Relaxed structures: CdZn3Se2Te2

The amount of Sb in CdZn3Se2Te2 was varied, by putting it in place of one Te atom (next to 3 Cd and 1 Zn) in cells of 32 and 16 atoms. In each cell the atoms and the lattice relaxed.

CdZn3Se2Te2 (P3m1), relaxed in vdW-DF3-opt1 (Quantum ESPRESSO):
{"group": "P3m1", "cell": {"a": 4.2, "c": 14.024}, "sites": [["Cd", "1a", 0, 0, 0.7365], ["Se", "1a", 0, 0, 0.0673], ["Se", "1a", 0, 0, 0.5497], ["Te", "1c", "2/3", "1/3", 0.3104], ["Te", "1c", "2/3", "1/3", 0.8288], ["Zn", "1a", 0, 0, 0.242], ["Zn", "1c", "2/3", "1/3", 0.0167], ["Zn", "1c", "2/3", "1/3", 0.4987]]}

CdZn3Se2Te2 (P3m1), relaxed in LDA (GPAW):
{"group": "P3m1", "cell": {"a": 4.131, "c": 13.761}, "sites": [["Cd", "1a", 0, 0, 0.7372], ["Se", "1a", 0, 0, 0.067], ["Se", "1a", 0, 0, 0.55], ["Te", "1c", "2/3", "1/3", 0.3103], ["Te", "1c", "2/3", "1/3", 0.8282], ["Zn", "1a", 0, 0, 0.2424], ["Zn", "1c", "2/3", "1/3", 0.0161], ["Zn", "1c", "2/3", "1/3", 0.4988]]}

CdZn3Se2Te2 (P3m1), relaxed in HISS (our DFT code):
{"group": "P3m1", "cell": {"a": 4.22, "c": 14.014}, "sites": [["Cd", "1a", 0, 0, 0.7382], ["Se", "1a", 0, 0, 0.0669], ["Se", "1a", 0, 0, 0.5507], ["Te", "1c", "2/3", "1/3", 0.3101], ["Te", "1c", "2/3", "1/3", 0.8272], ["Zn", "1a", 0, 0, 0.2422], ["Zn", "1c", "2/3", "1/3", 0.0157], ["Zn", "1c", "2/3", "1/3", 0.499]]}

Sb substituting for Te (next to 3 Cd and 1 Zn) in CdZn3Se2Te2 (P3m1), 12.5% Sb, spin-polarized, relaxed in r2SCAN (our DFT code):
{"group": "P3m1", "cell": {"a": 8.397, "c": 14.148}, "sites": [["Cd", "1c", "2/3", "1/3", 0.7401], ["Cd", "3d", 0.1613, 0.3226, 0.7343], ["Sb", "1a", 0, 0, 0.8323], ["Se", "1c", "2/3", "1/3", 0.0668], ["Se", "1c", "2/3", "1/3", 0.5526], ["Se", "3d", 0.167, 0.334, 0.5485], ["Se", "3d", 0.1672, 0.3344, 0.0692], ["Te", "1a", 0, 0, 0.3099], ["Te", "3d", 0.0048, 0.5024, 0.8286], ["Te", "3d", 0.5006, 0.0012, 0.3108], ["Zn", "1a", 0, 0, 0.0152], ["Zn", "1a", 0, 0, 0.4968], ["Zn", "1c", "2/3", "1/3", 0.2404], ["Zn", "3d", 0.0017, 0.5009, 0.0169], ["Zn", "3d", 0.1672, 0.3345, 0.2425], ["Zn", "3d", 0.5008, 0.0015, 0.4978]]}

Sb substituting for Te (next to 3 Cd and 1 Zn) in CdZn3Se2Te2 (P3m1), 12.5% Sb, spin-polarized, relaxed in PBEsol (our DFT code):
{"group": "P3m1", "cell": {"a": 8.328, "c": 14.057}, "sites": [["Cd", "1c", "2/3", "1/3", 0.7402], ["Cd", "3d", 0.1611, 0.3222, 0.7332], ["Sb", "1a", 0, 0, 0.8333], ["Se", "1c", "2/3", "1/3", 0.0662], ["Se", "1c", "2/3", "1/3", 0.5531], ["Se", "3d", 0.167, 0.3339, 0.5483], ["Se", "3d", 0.1672, 0.3344, 0.069], ["Te", "1a", 0, 0, 0.3099], ["Te", "3d", 0.0057, 0.5029, 0.8284], ["Te", "3d", 0.5007, 0.0015, 0.311], ["Zn", "1a", 0, 0, 0.017], ["Zn", "1a", 0, 0, 0.4969], ["Zn", "1c", "2/3", "1/3", 0.24], ["Zn", "3d", 0.0016, 0.5008, 0.017], ["Zn", "3d", 0.1674, 0.3347, 0.2426], ["Zn", "3d", 0.501, 0.0021, 0.4982]]}

Sb substituting for Te (next to 3 Cd and 1 Zn) in CdZn3Se2Te2 (P3m1), 12.5% Sb, spin-polarized, relaxed in r2SCAN+D3(BJ)-ATM (our DFT code):
{"group": "P3m1", "cell": {"a": 8.354, "c": 14.096}, "sites": [["Cd", "1c", "2/3", "1/3", 0.74], ["Cd", "3d", 0.1611, 0.3221, 0.7339], ["Sb", "1a", 0, 0, 0.8328], ["Se", "1c", "2/3", "1/3", 0.0666], ["Se", "1c", "2/3", "1/3", 0.5526], ["Se", "3d", 0.167, 0.3341, 0.5484], ["Se", "3d", 0.1672, 0.3344, 0.0692], ["Te", "1a", 0, 0, 0.31], ["Te", "3d", 0.0052, 0.5026, 0.8288], ["Te", "3d", 0.5007, 0.0013, 0.3109], ["Zn", "1a", 0, 0, 0.0158], ["Zn", "1a", 0, 0, 0.4968], ["Zn", "1c", "2/3", "1/3", 0.2402], ["Zn", "3d", 0.0017, 0.5008, 0.0169], ["Zn", "3d", 0.1673, 0.3345, 0.2425], ["Zn", "3d", 0.5008, 0.0017, 0.4978]]}

Sb substituting for Te (next to 3 Cd and 1 Zn) in CdZn3Se2Te2 (P3m1), 25% Sb, relaxed in r2SCAN (our DFT code):
16
Lattice="2.0876 -3.6158 0 -4.1752 0 0 0 0 -28.4682" pbc="T T T"
Te 0 -2.411 -26.041
Cd 0 0 -24.719
Se 0 0 -22.093
Zn 0 -2.411 -21.341
Te 0 -2.411 -18.703
Zn 0 0 -17.715
Se 0 0 -15.27
Zn 0 -2.411 -14.495
Sb 0 -2.411 -11.848
Cd 0 0 -10.417
Se 0 0 -7.778
Zn 0 -2.411 -7.032
Te 0 -2.411 -4.384
Zn 0 0 -3.402
Se 0 0 -0.949
Zn 0 -2.411 -0.209

Sb substituting for Te (next to 3 Cd and 1 Zn) in CdZn3Se2Te2 (P3m1), 25% Sb, relaxed in PBEsol (our DFT code):
16
Lattice="2.07 -3.5853 0 -4.14 0 0 0 0 -28.2816" pbc="T T T"
Te 0 -2.39 -25.87
Cd 0 0 -24.549
Se 0 0 -21.949
Zn 0 -2.39 -21.205
Te 0 -2.39 -18.584
Zn 0 0 -17.598
Se 0 0 -15.167
Zn 0 -2.39 -14.403
Sb 0 -2.39 -11.772
Cd 0 0 -10.341
Se 0 0 -7.727
Zn 0 -2.39 -6.99
Te 0 -2.39 -4.359
Zn 0 0 -3.379
Se 0 0 -0.939
Zn 0 -2.39 -0.211

Sb substituting for Te (next to 3 Cd and 1 Zn) in CdZn3Se2Te2 (P3m1), 25% Sb, relaxed in vdW-DF3-opt1 (Quantum ESPRESSO):
16
Lattice="2.0751 -3.5942 0 -4.1502 0 0 0 0 -28.4144" pbc="T T T"
Te 0 -2.396 -26
Cd 0 0 -24.653
Se 0 0 -22.045
Zn 0 -2.396 -21.297
Te 0 -2.396 -18.667
Zn 0 0 -17.67
Se 0 0 -15.235
Zn 0 -2.396 -14.462
Sb 0 -2.396 -11.83
Cd 0 0 -10.394
Se 0 0 -7.767
Zn 0 -2.396 -7.028
Te 0 -2.396 -4.386
Zn 0 0 -3.398
Se 0 0 -0.95
Zn 0 -2.396 -0.222

Sb substituting for Te (next to 3 Cd and 1 Zn) in CdZn3Se2Te2 (P3m1), 25% Sb, relaxed in LDA (GPAW):
16
Lattice="2.0415 -3.5359 0 -4.0829 0 0 0 0 -27.8766" pbc="T T T"
Te 0 -2.357 -25.499
Cd 0 0 -24.199
Se 0 0 -21.634
Zn 0 -2.357 -20.896
Te 0 -2.357 -18.315
Zn 0 0 -17.344
Se 0 0 -14.945
Zn 0 -2.357 -14.184
Sb 0 -2.357 -11.597
Cd 0 0 -10.204
Se 0 0 -7.622
Zn 0 -2.357 -6.894
Te 0 -2.357 -4.301
Zn 0 0 -3.339
Se 0 0 -0.927
Zn 0 -2.357 -0.205

Sb substituting for Te (next to 3 Cd and 1 Zn) in CdZn3Se2Te2 (P3m1), 25% Sb, relaxed in r2SCAN+D3(BJ)-ATM (our DFT code):
16
Lattice="2.0765 -3.5966 0 -4.1529 0 0 0 0 -28.3685" pbc="T T T"
Te 0 -2.398 -25.955
Cd 0 0 -24.627
Se 0 0 -22.013
Zn 0 -2.398 -21.265
Te 0 -2.398 -18.638
Zn 0 0 -17.65
Se 0 0 -15.215
Zn 0 -2.398 -14.445
Sb 0 -2.398 -11.809
Cd 0 0 -10.376
Se 0 0 -7.75
Zn 0 -2.398 -7.008
Te 0 -2.398 -4.372
Zn 0 0 -3.389
Se 0 0 -0.946
Zn 0 -2.398 -0.212
